Relaxed structures: Ti3S4Te2

In Ti3S4Te2, every S atom was replaced by O or Se. Each began in the structure of Ti3S4Te2, and the atoms and the lattice relaxed within its symmetry.

Ti3Se4Te2 (P-3m1), held on the lattice of Ti3S4Te2, relaxed in PBE+D3(BJ):
{"group": "P-3m1", "cell": {"a": 3.442, "c": 17.641}, "sites": [["Se", "2d", "1/3", "2/3", 0.4284], ["Se", "2d", "1/3", "2/3", 0.747], ["Te", "2d", "1/3", "2/3", 0.1034], ["Ti", "1a", 0, 0, 0], ["Ti", "2c", 0, 0, 0.341]]}
